Computed properties of Hg3MoN4 (Pmn21)

This crystal was built from Zn3MoN4 (Pmn21) by replacing Zn by Hg.

Method
The geometry is from r2SCAN (our DFT code, 500 eV cutoff) under symmetry constraints. Single-point runs followed with the hybrid HSE06 (VASP). Values from PBEsol (our DFT code) follow a separate relaxation.

Computing times, on virtual CPUs of a shared AMD EPYC server
Method | k-points | One run
r2SCAN (our DFT code) | 5×6×6 | 3.7 min on 1 CPU
PBEsol (our DFT code) | 5×6×6 | 3 min on 1 CPU
TASK (VASP) | 5×6×6 | not given
r2SCAN+rVV10 (our DFT code) | 5×6×6 | 98 s on 2 CPUs
HSE06 (VASP) | 3×3×3 | not given
HISS (our DFT code) | 5×6×6 | 1.8 min on 16 CPUs
One run is the wall time to compute the 16-atom cell from scratch, at fixed geometry with those k-points, plus any analysis of its bands, orbitals and charges, which differs between methods.

Spin-orbit coupling is left out of the properties listed below, though the crystal holds Hg.

Structure
The crystal is orthorhombic (Pmn21). Its primitive cell in fractional coordinates:
a, b, c = 7.013, 6.089, 5.96 Å; α, β, γ = 90°, 90°, 90°
N 0 0.8888 0.3834
N 0.5 0.1112 0.8834
N 0 0.1724 0.8009
N 0.5 0.8276 0.3009
N 0.2203 0.324 0.3895
N 0.2797 0.676 0.8895
N 0.7797 0.324 0.3895
N 0.7203 0.676 0.8895
Hg 0 0.8195 0.0106
Hg 0.5 0.1805 0.5106
Hg 0.2518 0.6832 0.516
Hg 0.2482 0.3168 0.016
Hg 0.7482 0.6832 0.516
Hg 0.7518 0.3168 0.016
Mo 0 0.1766 0.495
Mo 0.5 0.8234 0.995

Stability
At 0 K, r2SCAN finds no imaginary vibration at the zone centre. In r2SCAN it is unstable against its elements.

Properties
Property | r2SCAN | HSE06 | PBEsol
Band gap (eV) | 0.53 | 1.24 | 0.28
Formation energy (eV/atom) | 0.516 | n/a | 0.499
Volume per atom (Å³) | 15.91 | n/a | 15.55
Bulk modulus (GPa) | n/a | n/a | 116

In r2SCAN the gap is indirect; the valence edge is mainly N p; the conduction edge is mainly Hg s, N s and N p. The hybrid HISS in our DFT code disagrees on the band gap, giving 1.73 eV.